Relaxed structures: Ta7W5

One point defect at a time was put into Ta7W5: W-on-Ta antisite (next to 8 Ta); Ta vacancy (next to 7 Ta and 7 W); Ta-on-W antisite (next to 8 Ta). The perfect cell has 24 atoms. Its lattice was held, and the atoms relaxed.

A neutral W-on-Ta antisite (next to 8 Ta) in Ta7W5 (Cmmm), 24-atom cell, relaxed in r2SCAN:
{"group": "Cmmm", "cell": {"a": 6.478, "b": 19.558, "c": 6.444}, "sites": [["Ta", "2d", 0, 0, 0.5], ["Ta", "4i", 0, 0.1699, 0], ["Ta", "4j", 0, 0.1689, 0.5], ["Ta", "16r", 0.2443, 0.417, 0.2478], ["W", "2a", 0, 0, 0], ["W", "2b", 0, 0.5, 0], ["W", "2c", 0, 0.5, 0.5], ["W", "4i", 0, 0.3306, 0], ["W", "4j", 0, 0.3302, 0.5], ["W", "8m", 0.25, 0.25, 0.2503]]}

A neutral W-on-Ta antisite (next to 8 Ta) in Ta7W5 (Cmmm), 24-atom cell, relaxed in PBEsol:
{"group": "Cmmm", "cell": {"a": 6.444, "b": 19.421, "c": 6.406}, "sites": [["Ta", "2d", 0, 0, 0.5], ["Ta", "4i", 0, 0.1695, 0], ["Ta", "4j", 0, 0.1688, 0.5], ["Ta", "16r", 0.2449, 0.4168, 0.2481], ["W", "2a", 0, 0, 0], ["W", "2b", 0, 0.5, 0], ["W", "2c", 0, 0.5, 0.5], ["W", "4i", 0, 0.3309, 0], ["W", "4j", 0, 0.3306, 0.5], ["W", "8m", 0.25, 0.25, 0.2503]]}

A neutral Ta vacancy (next to 7 Ta and 7 W) in Ta7W5 (Cmmm), 24-atom cell, relaxed in r2SCAN (doubtful: the result may have an error that comes from the set-up or the analysis):
23
Lattice="0 0 -6.4439 -6.4783 0 0 -3.2391 9.779 0" pbc="T T T"
Ta -4.829 1.679 -4.873
Ta -1.649 1.679 -4.873
W -8.077 4.863 -4.85
W -4.88 4.863 -4.85
Ta -8.04 8.131 -4.82
Ta -4.916 8.131 -4.82
W -3.239 0.01 -3.222
Ta -6.478 0.062 -3.222
Ta -6.478 3.323 -3.222
W -3.239 3.312 -3.222
W -6.478 6.441 -3.222
Ta -3.239 6.471 -3.222
Ta -4.829 1.679 -1.571
Ta -1.649 1.679 -1.571
W -8.077 4.863 -1.594
W -4.88 4.863 -1.594
Ta -8.04 8.131 -1.624
Ta -4.916 8.131 -1.624
W -3.239 0.029 0
W -3.239 3.345 0
W -6.478 6.421 0
Ta -3.239 6.438 0
Ta -3.239 9.718 0

A neutral Ta vacancy (next to 7 Ta and 7 W) in Ta7W5 (Cmmm), 24-atom cell, relaxed in PBEsol (doubtful: the result may have an error that comes from the set-up or the analysis):
23
Lattice="0 0 -6.4064 -6.4441 0 0 -3.222 9.7107 0" pbc="T T T"
Ta -4.807 1.666 -4.839
Ta -1.637 1.666 -4.839
W -8.035 4.829 -4.82
W -4.853 4.829 -4.82
Ta -8.004 8.075 -4.795
Ta -4.884 8.075 -4.795
W -3.222 0.009 -3.203
Ta -6.444 0.057 -3.203
Ta -6.444 3.296 -3.203
W -3.222 3.285 -3.203
W -6.444 6.403 -3.203
Ta -3.222 6.424 -3.203
Ta -4.807 1.666 -1.568
Ta -1.637 1.666 -1.568
W -8.035 4.829 -1.586
W -4.853 4.829 -1.586
Ta -8.004 8.075 -1.611
Ta -4.884 8.075 -1.611
W -3.222 0.026 0
W -3.222 3.312 0
W -6.444 6.385 0
Ta -3.222 6.396 0
Ta -3.222 9.66 0

A neutral Ta-on-W antisite (next to 8 Ta) in Ta7W5 (Cmmm), 24-atom cell, relaxed in r2SCAN:
{"group": "Cmmm", "cell": {"a": 6.478, "b": 19.558, "c": 6.444}, "sites": [["Ta", "2a", 0, 0, 0], ["Ta", "2b", 0, 0.5, 0], ["Ta", "2d", 0, 0, 0.5], ["Ta", "4i", 0, 0.1697, 0], ["Ta", "4j", 0, 0.1696, 0.5], ["Ta", "16r", 0.2435, 0.4152, 0.252], ["W", "2c", 0, 0.5, 0.5], ["W", "4i", 0, 0.3304, 0], ["W", "4j", 0, 0.3299, 0.5], ["W", "8m", 0.25, 0.25, 0.2497]]}

A neutral Ta-on-W antisite (next to 8 Ta) in Ta7W5 (Cmmm), 24-atom cell, relaxed in PBEsol:
{"group": "Cmmm", "cell": {"a": 6.444, "b": 19.421, "c": 6.406}, "sites": [["Ta", "2a", 0, 0, 0], ["Ta", "2b", 0, 0.5, 0], ["Ta", "2d", 0, 0, 0.5], ["Ta", "4i", 0, 0.1694, 0], ["Ta", "4j", 0, 0.1694, 0.5], ["Ta", "16r", 0.2442, 0.4153, 0.2518], ["W", "2c", 0, 0.5, 0.5], ["W", "4i", 0, 0.3306, 0], ["W", "4j", 0, 0.3302, 0.5], ["W", "8m", 0.25, 0.25, 0.2498]]}
